Ti3S2Se4 (P-3m1)

Ti3S2Se4 was modelled from Pt3S2Se4 (P-3m1; itself made from PtSe2 by substitution) by replacing Pt by Ti.

We optimised the atoms and lattice with plane-wave PBE+D3(BJ) in VASP, keeping the symmetry. We then ran r2SCAN+D3(BJ)+SOC (our DFT code) on the result.

Computing times, on virtual CPUs of a shared Intel Xeon (Granite Rapids) server
Method | k-points | One run
PBE+D3(BJ) (VASP) | 10×10×2 | not given
r2SCAN+D3(BJ)+SOC (our DFT code) | 10×10×2 | 10 min on 1 CPU
HSE06 (our DFT code) | 6×6×1 | 1.8 min on 2 CPUs
One run is the wall time to compute the 9-atom cell from scratch, at fixed geometry with those k-points, plus any analysis of its bands, orbitals and charges, which differs between methods.

The cell's proportions changed by 30% as it relaxed. The density of states is a broadened average over interpolated bands, and can be 20% or more from the value at the Fermi level itself. The formation energy's elemental references include the S8 molecule.

Property | PBE+D3(BJ) | r2SCAN+D3(BJ)+SOC
Formation energy (eV/atom) | −1.219 | n/a
Volume per atom (Å³) | 19.68 | n/a
Density of states at E_F (states/eV per atom) | 0.29 | 0.22

It has no band gap in PBE+D3(BJ), and the states at the Fermi level are mainly Ti d and Se p. The tight-binding model GFN1-xTB has no result, as it relaxes the crystal to another structure.

The crystal is trigonal (P-3m1). Its primitive cell in extended XYZ format, in Å:
9
Lattice="3.4377 0 0 -1.7189 2.9772 0 0 0 17.3043" pbc="T T T"
S 1.719 0.992 1.344
S 0 1.985 15.96
Se 1.719 0.992 7.078
Se 0 1.985 4.309
Se 1.719 0.992 12.995
Se 0 1.985 10.226
Ti 0 0 14.608
Ti 0 0 2.696
Ti 0 0 8.652